Relaxed structures: MgCdZn2S4

Films of MgCdZn2S4 with (010) faces were cut to different thicknesses. Each has the bulk's composition, and bare surfaces. Indices refer to the conventional cell of the ordered crystal (Cm). The in-plane lattice was held at the bulk's, and all atoms relaxed.

MgCdZn2S4 (Cm), relaxed in r2SCAN (VASP):
{"group": "Cm", "cell": {"a": 14.558, "b": 3.932, "c": 6.859, "beta": 117.83}, "sites": [["Cd", "2a", 0.2463, 0.5, 0.0785], ["Mg", "2a", 0.0062, 0.5, 0.1755], ["S", "2a", 0.0509, 0.5, 0.8734], ["S", "2a", 0.0681, 0, 0.4134], ["S", "2a", 0.3123, 0.5, 0.4924], ["S", "2a", 0.3183, 0, 0.9684], ["Zn", "2a", 0.2519, 0, 0.5887], ["Zn", "2a", 0.4961, 0.5, 0.6597]]}

The (010) surface of MgCdZn2S4 (Cm), 3.9 Å film, relaxed in r2SCAN (VASP):
16
Lattice="12.8745 0.0181 0 -0.0427 6.8589 0 0 0 14.9568" pbc="T T F"
S 0.941 1.23 6.06
S 10.395 5.816 6.128
S 4.287 5.584 6.576
S 7.306 1.119 6.768
Mg 12.659 6.139 6.762
Cd 3.119 0.806 7.138
Zn 9.518 0.774 7.089
Zn 12.78 2.625 7.502
Zn 6.322 6.045 7.455
Cd 9.535 4.244 7.819
Zn 3.059 4.194 7.868
Mg 6.243 2.7 8.195
S 0.848 4.54 8.189
S 10.745 2.163 8.381
S 3.979 2.377 8.829
S 7.357 4.668 8.897

The (010) surface of MgCdZn2S4 (Cm), 3.9 Å film, relaxed in PBEsol (VASP):
16
Lattice="12.7972 -0.0003 0 -0.0522 6.8269 0 0 0 14.9568" pbc="T T F"
S 0.946 1.218 6.068
S 10.319 5.785 6.115
S 4.242 5.569 6.571
S 7.259 1.087 6.718
Mg 12.576 6.082 6.799
Zn 9.459 0.766 7.094
Cd 3.097 0.803 7.172
Zn 6.281 5.996 7.45
Zn 12.705 2.582 7.507
Cd 9.469 4.216 7.785
Zn 3.034 4.179 7.863
Mg 6.204 2.669 8.157
S 0.834 4.5 8.239
S 10.667 2.155 8.386
S 3.947 2.372 8.842
S 7.319 4.631 8.889

The (010) surface of MgCdZn2S4 (Cm), 5.9 Å film, relaxed in r2SCAN (VASP):
24
Lattice="12.8745 0.0181 0 -0.0427 6.8589 0 0 0 16.9137" pbc="T T F"
S 10.449 5.64 6.26
S 7.321 1.122 6.42
S 0.709 1.393 6.398
S 4.083 5.584 6.438
Cd 3.084 0.932 6.758
Mg 12.717 6.068 6.752
Zn 9.488 0.692 6.872
Zn 6.236 6.051 6.91
S 10.527 2.073 8.457
Zn 0.1 2.29 8.457
Mg 6.601 2.28 8.457
S 4.146 2.453 8.457
Cd 9.807 4.542 8.457
S 0.869 4.618 8.457
S 7.224 4.644 8.457
Zn 3.314 4.655 8.457
Zn 9.488 0.692 10.041
Zn 6.236 6.051 10.003
Cd 3.084 0.932 10.156
Mg 12.717 6.068 10.162
S 7.321 1.122 10.493
S 0.709 1.393 10.515
S 4.083 5.584 10.476
S 10.449 5.64 10.654

The (010) surface of MgCdZn2S4 (Cm), 5.9 Å film, relaxed in PBEsol (VASP):
24
Lattice="12.7972 -0.0003 0 -0.0522 6.8269 0 0 0 16.9137" pbc="T T F"
S 10.363 5.587 6.261
S 7.285 1.117 6.405
S 0.706 1.402 6.398
S 4.048 5.545 6.44
Cd 3.049 0.895 6.799
Mg 12.63 6.025 6.77
Zn 9.431 0.666 6.899
Zn 6.188 6.033 6.923
S 10.467 2.063 8.457
Zn 0.1 2.271 8.457
Mg 6.573 2.252 8.457
S 4.116 2.434 8.457
Cd 9.74 4.521 8.457
S 0.871 4.579 8.457
Zn 3.295 4.632 8.457
S 7.177 4.624 8.457
Zn 9.431 0.666 10.015
Zn 6.188 6.033 9.991
Cd 3.049 0.895 10.115
Mg 12.63 6.025 10.143
S 7.285 1.117 10.508
S 0.706 1.402 10.516
S 4.048 5.545 10.473
S 10.363 5.587 10.653

The (010) surface of MgCdZn2S4 (Cm), 7.8 Å film, relaxed in r2SCAN (VASP):
32
Lattice="12.8745 0.0181 0 -0.0427 6.8589 0 0 0 18.8705" pbc="T T F"
S 10.419 5.74 6.144
S 0.716 1.348 6.309
S 7.301 1.099 6.467
S 4.101 5.562 6.473
Mg 12.662 6.083 6.807
Zn 9.475 0.734 6.941
Cd 3.037 0.86 6.894
Zn 6.21 6.06 7.065
Cd 9.71 4.575 8.23
Zn 0.042 2.312 8.28
S 10.514 2.163 8.44
Mg 6.563 2.298 8.42
S 0.87 4.559 8.385
Zn 3.286 4.567 8.393
S 4.125 2.388 8.538
S 7.185 4.658 8.601
S 0.769 1.22 10.27
S 10.541 5.827 10.332
S 4.055 5.584 10.431
S 7.329 1.139 10.486
Zn 9.744 1.147 10.477
Mg 0.105 5.718 10.451
Cd 3.294 1.136 10.64
Zn 6.458 5.75 10.59
Zn 12.669 2.639 11.806
Zn 3.016 4.155 11.93
Cd 9.453 4.299 11.976
Mg 6.246 2.645 12.064
S 10.559 2.141 12.397
S 0.843 4.519 12.404
S 7.132 4.786 12.562
S 4.003 2.302 12.727

The (010) surface of MgCdZn2S4 (Cm), 7.8 Å film, relaxed in PBEsol (VASP):
32
Lattice="12.7972 -0.0003 0 -0.0522 6.8269 0 0 0 18.8705" pbc="T T F"
S 10.337 5.682 6.156
S 0.715 1.358 6.321
S 7.261 1.078 6.432
S 4.059 5.531 6.488
Cd 3.002 0.835 6.941
Mg 12.564 6.056 6.87
Zn 9.416 0.706 6.957
Zn 6.162 6.032 7.081
Cd 9.647 4.541 8.245
Zn 0.046 2.306 8.291
S 10.451 2.142 8.441
Mg 6.535 2.267 8.395
S 0.871 4.527 8.412
Zn 3.259 4.546 8.407
S 4.097 2.375 8.546
S 7.139 4.631 8.604
S 0.766 1.218 10.267
S 10.469 5.788 10.325
S 4.026 5.556 10.429
S 7.295 1.114 10.458
Zn 9.683 1.132 10.464
Mg 0.111 5.681 10.476
Cd 3.274 1.128 10.626
Zn 6.419 5.719 10.58
Zn 12.587 2.619 11.789
Zn 2.991 4.12 11.913
Cd 9.375 4.248 11.929
Mg 6.191 2.643 12
S 10.484 2.117 12.383
S 0.837 4.492 12.438
S 7.088 4.771 12.55
S 3.965 2.268 12.715

The (010) surface of MgCdZn2S4 (Cm), 9.8 Å film, relaxed in r2SCAN (VASP):
40
Lattice="12.8745 0.0181 0 -0.0427 6.8589 0 0 0 20.8273" pbc="T T F"
S 10.396 5.681 6.193
S 7.316 1.123 6.419
S 0.644 1.347 6.395
S 4.079 5.588 6.443
Cd 2.993 0.871 6.808
Mg 12.633 6.055 6.828
Zn 9.47 0.705 6.933
Zn 6.203 6.094 6.981
Cd 9.709 4.55 8.322
Zn 0.028 2.295 8.408
Mg 6.56 2.297 8.392
S 4.125 2.444 8.379
S 0.87 4.546 8.398
Zn 3.279 4.619 8.398
S 10.502 2.128 8.46
S 7.17 4.654 8.491
S 7.323 1.093 10.414
Zn 9.7 1.08 10.414
S 0.738 1.249 10.414
Cd 3.282 1.221 10.414
S 4.032 5.648 10.414
Mg 0.114 5.711 10.414
Zn 6.417 5.741 10.414
S 10.545 5.769 10.414
S 7.17 4.654 12.336
S 10.502 2.128 12.368
Zn 0.028 2.295 12.419
Mg 6.56 2.297 12.436
S 4.125 2.444 12.448
S 0.87 4.546 12.43
Zn 3.279 4.619 12.429
Cd 9.709 4.55 12.505
Zn 6.203 6.094 13.847
Zn 9.47 0.705 13.894
Cd 2.993 0.871 14.02
Mg 12.633 6.055 14
S 7.316 1.123 14.408
S 0.644 1.347 14.432
S 4.079 5.588 14.384
S 10.396 5.681 14.634

The (010) surface of MgCdZn2S4 (Cm), 9.8 Å film, relaxed in PBEsol (VASP):
40
Lattice="12.7972 -0.0003 0 -0.0522 6.8269 0 0 0 20.8273" pbc="T T F"
S 10.305 5.634 6.209
S 7.271 1.109 6.41
S 0.641 1.357 6.402
S 4.04 5.552 6.457
Cd 2.963 0.846 6.852
Mg 12.537 6.02 6.868
Zn 9.406 0.686 6.967
Zn 6.154 6.062 7.002
Cd 9.641 4.529 8.34
Zn 0.025 2.279 8.414
Mg 6.53 2.264 8.399
S 4.094 2.423 8.392
S 0.871 4.507 8.402
Zn 3.254 4.588 8.408
S 10.437 2.121 8.469
S 7.121 4.627 8.503
S 7.299 1.064 10.414
Zn 9.661 1.065 10.414
Cd 3.261 1.21 10.414
S 0.734 1.252 10.414
S 3.994 5.618 10.414
Mg 0.13 5.677 10.414
Zn 6.362 5.706 10.414
S 10.481 5.731 10.414
S 7.121 4.627 12.324
S 10.437 2.121 12.358
Zn 0.025 2.279 12.413
Mg 6.53 2.264 12.429
S 4.094 2.423 12.436
S 0.871 4.507 12.426
Zn 3.254 4.588 12.419
Cd 9.641 4.529 12.488
Zn 6.154 6.062 13.826
Zn 9.406 0.686 13.86
Cd 2.963 0.846 13.975
Mg 12.537 6.02 13.96
S 7.271 1.109 14.418
S 0.641 1.357 14.426
S 4.04 5.552 14.37
S 10.305 5.634 14.618
